Relaxed structures: Cs2Ga2As2O

Shear strain was applied to Cs2Ga2As2O between [100] and [010]. The strain is the decrease of the right angle between them, in hundredths of a radian. Indices refer to the conventional cell of the ordered crystal (C2/m). Only the atoms relaxed in the strained cells.

Cs2Ga2As2O (C2/m), relaxed in PBEsol+D3 (GPAW):
{"group": "C2/m", "cell": {"a": 12.344, "b": 4.063, "c": 8.305, "beta": 120.69}, "sites": [["As", "4i", 0.2038, 0, 0.7744], ["Cs", "4i", 0.0598, 0.5, 0.3209], ["Ga", "4i", 0.171, 0, 0.0534], ["O", "2a", 0, 0, 0]]}

Cs2Ga2As2O (C2/m), relaxed in PBE0 (our DFT code):
{"group": "C2/m", "cell": {"a": 12.306, "b": 4.114, "c": 8.586, "beta": 120.11}, "sites": [["As", "4i", 0.2087, 0, 0.7878], ["Cs", "4i", 0.0608, 0.5, 0.3263], ["Ga", "4i", 0.1668, 0, 0.0508], ["O", "2a", 0, 0, 0]]}

Cs2Ga2As2O (C2/m), relaxed in LDA (CP2K):
{"group": "C2/m", "cell": {"a": 12.205, "b": 4.061, "c": 8.23, "beta": 120.82}, "sites": [["As", "4i", 0.2045, 0, 0.7762], ["Cs", "4i", 0.0599, 0.5, 0.3254], ["Ga", "4i", 0.1691, 0, 0.054], ["O", "2a", 0, 0, 0]]}

Cs2Ga2As2O (C2/m), +2.25% shear strain between [100] and [010], relaxed in HSE06 (our DFT code):
{"group": "P-1", "cell": {"a": 4.123, "b": 6.447, "c": 7.926, "alpha": 72.65, "beta": 75.24, "gamma": 72.65}, "sites": [["As", "2i", 0.2102, 0.3704, 0.2119], ["Cs", "2i", 0.4469, 0.7951, 0.3264], ["Ga", "2i", 0.1679, 0.7174, 0.9492], ["O", "1a", 0, 0, 0]]}

Cs2Ga2As2O (C2/m), +2.25% shear strain between [100] and [010], relaxed in PBEsol (our DFT code):
{"group": "P-1", "cell": {"a": 4.092, "b": 6.426, "c": 7.704, "alpha": 72.1, "beta": 74.92, "gamma": 72.73}, "sites": [["As", "2i", 0.2067, 0.3687, 0.2205], ["Cs", "2i", 0.4465, 0.7963, 0.3241], ["Ga", "2i", 0.1697, 0.7157, 0.9472], ["O", "1a", 0, 0, 0]]}

Cs2Ga2As2O (C2/m), +2.25% shear strain between [100] and [010], relaxed in r2SCAN (our DFT code):
{"group": "P-1", "cell": {"a": 4.116, "b": 6.454, "c": 7.862, "alpha": 72.6, "beta": 75.14, "gamma": 72.7}, "sites": [["As", "2i", 0.2094, 0.3702, 0.2131], ["Cs", "2i", 0.4457, 0.7955, 0.3279], ["Ga", "2i", 0.1683, 0.7173, 0.9487], ["O", "1a", 0, 0, 0]]}

Cs2Ga2As2O (C2/m), +2.25% shear strain between [100] and [010], relaxed in PBE0 (our DFT code):
{"group": "P-1", "cell": {"a": 4.115, "b": 6.444, "c": 7.915, "alpha": 72.63, "beta": 75.25, "gamma": 72.68}, "sites": [["As", "2i", 0.21, 0.3704, 0.2122], ["Cs", "2i", 0.4467, 0.7954, 0.3265], ["Ga", "2i", 0.1679, 0.7173, 0.9492], ["O", "1a", 0, 0, 0]]}

Cs2Ga2As2O (C2/m), +2.25% shear strain between [100] and [010], relaxed in LDA (CP2K):
{"group": "P-1", "cell": {"a": 4.061, "b": 6.388, "c": 7.581, "alpha": 71.62, "beta": 74.79, "gamma": 72.76}, "sites": [["As", "2i", 0.2057, 0.3671, 0.2238], ["Cs", "2i", 0.4455, 0.7946, 0.3256], ["Ga", "2i", 0.1702, 0.7159, 0.9461], ["O", "1a", 0, 0, 0]]}

Cs2Ga2As2O (C2/m), +4.5% shear strain between [100] and [010], relaxed in HSE06 (our DFT code):
{"group": "P-1", "cell": {"a": 4.124, "b": 6.404, "c": 7.916, "alpha": 72.93, "beta": 75.53, "gamma": 73.82}, "sites": [["As", "2i", 0.2115, 0.3703, 0.2119], ["Cs", "2i", 0.4543, 0.7951, 0.3271], ["Ga", "2i", 0.169, 0.7174, 0.9494], ["O", "1a", 0, 0, 0]]}

Cs2Ga2As2O (C2/m), +4.5% shear strain between [100] and [010], relaxed in PBEsol (our DFT code):
{"group": "P-1", "cell": {"a": 4.093, "b": 6.383, "c": 7.693, "alpha": 72.4, "beta": 75.22, "gamma": 73.9}, "sites": [["As", "2i", 0.2081, 0.3686, 0.2205], ["Cs", "2i", 0.4529, 0.7963, 0.3248], ["Ga", "2i", 0.1707, 0.7157, 0.9474], ["O", "1a", 0, 0, 0]]}

Cs2Ga2As2O (C2/m), +4.5% shear strain between [100] and [010], relaxed in r2SCAN (our DFT code):
{"group": "P-1", "cell": {"a": 4.117, "b": 6.411, "c": 7.851, "alpha": 72.89, "beta": 75.43, "gamma": 73.87}, "sites": [["As", "2i", 0.2104, 0.3701, 0.2131], ["Cs", "2i", 0.4529, 0.7955, 0.3285], ["Ga", "2i", 0.1694, 0.7173, 0.9489], ["O", "1a", 0, 0, 0]]}

Cs2Ga2As2O (C2/m), +4.5% shear strain between [100] and [010], relaxed in PBE0 (our DFT code):
{"group": "P-1", "cell": {"a": 4.115, "b": 6.401, "c": 7.904, "alpha": 72.92, "beta": 75.54, "gamma": 73.85}, "sites": [["As", "2i", 0.2114, 0.3703, 0.2122], ["Cs", "2i", 0.4541, 0.7954, 0.3272], ["Ga", "2i", 0.169, 0.7173, 0.9494], ["O", "1a", 0, 0, 0]]}

Cs2Ga2As2O (C2/m), +4.5% shear strain between [100] and [010], relaxed in LDA (CP2K):
{"group": "P-1", "cell": {"a": 4.062, "b": 6.346, "c": 7.57, "alpha": 71.91, "beta": 75.1, "gamma": 73.93}, "sites": [["As", "2i", 0.2069, 0.367, 0.2238], ["Cs", "2i", 0.4508, 0.7947, 0.3263], ["Ga", "2i", 0.1714, 0.7159, 0.9463], ["O", "1a", 0, 0, 0]]}

Cs2Ga2As2O (C2/m), +6.75% shear strain between [100] and [010], relaxed in HSE06 (our DFT code):
{"group": "P-1", "cell": {"a": 4.125, "b": 6.361, "c": 7.905, "alpha": 73.22, "beta": 75.81, "gamma": 74.99}, "sites": [["As", "2i", 0.2128, 0.3701, 0.212], ["Cs", "2i", 0.4616, 0.7952, 0.3281], ["Ga", "2i", 0.17, 0.7174, 0.9498], ["O", "1a", 0, 0, 0]]}

Cs2Ga2As2O (C2/m), +6.75% shear strain between [100] and [010], relaxed in PBEsol (our DFT code):
{"group": "P-1", "cell": {"a": 4.094, "b": 6.341, "c": 7.682, "alpha": 72.69, "beta": 75.51, "gamma": 75.08}, "sites": [["As", "2i", 0.2094, 0.3684, 0.2205], ["Cs", "2i", 0.4591, 0.7964, 0.3259], ["Ga", "2i", 0.1717, 0.7157, 0.9477], ["O", "1a", 0, 0, 0]]}

Cs2Ga2As2O (C2/m), +6.75% shear strain between [100] and [010], relaxed in r2SCAN (our DFT code):
{"group": "P-1", "cell": {"a": 4.118, "b": 6.368, "c": 7.841, "alpha": 73.18, "beta": 75.72, "gamma": 75.05}, "sites": [["As", "2i", 0.2114, 0.3699, 0.2132], ["Cs", "2i", 0.46, 0.7956, 0.3295], ["Ga", "2i", 0.1705, 0.7172, 0.9493], ["O", "1a", 0, 0, 0]]}

Cs2Ga2As2O (C2/m), +6.75% shear strain between [100] and [010], relaxed in PBEsol+D3 (GPAW):
{"group": "P-1", "cell": {"a": 4.066, "b": 6.37, "c": 7.639, "alpha": 72.08, "beta": 75.56, "gamma": 75.3}, "sites": [["As", "2i", 0.2078, 0.3664, 0.2256], ["Cs", "2i", 0.4599, 0.7986, 0.323], ["Ga", "2i", 0.1748, 0.7114, 0.9473], ["O", "1a", 0, 0, 0]]}

Cs2Ga2As2O (C2/m), +6.75% shear strain between [100] and [010], relaxed in PBE0 (our DFT code):
{"group": "P-1", "cell": {"a": 4.117, "b": 6.358, "c": 7.893, "alpha": 73.21, "beta": 75.82, "gamma": 75.02}, "sites": [["As", "2i", 0.2127, 0.3701, 0.2123], ["Cs", "2i", 0.4614, 0.7954, 0.3282], ["Ga", "2i", 0.1701, 0.7173, 0.9498], ["O", "1a", 0, 0, 0]]}

Cs2Ga2As2O (C2/m), +6.75% shear strain between [100] and [010], relaxed in LDA (CP2K):
{"group": "P-1", "cell": {"a": 4.063, "b": 6.304, "c": 7.559, "alpha": 72.21, "beta": 75.4, "gamma": 75.11}, "sites": [["As", "2i", 0.2081, 0.3668, 0.2238], ["Cs", "2i", 0.4559, 0.7948, 0.3274], ["Ga", "2i", 0.1725, 0.7159, 0.9467], ["O", "1a", 0, 0, 0]]}
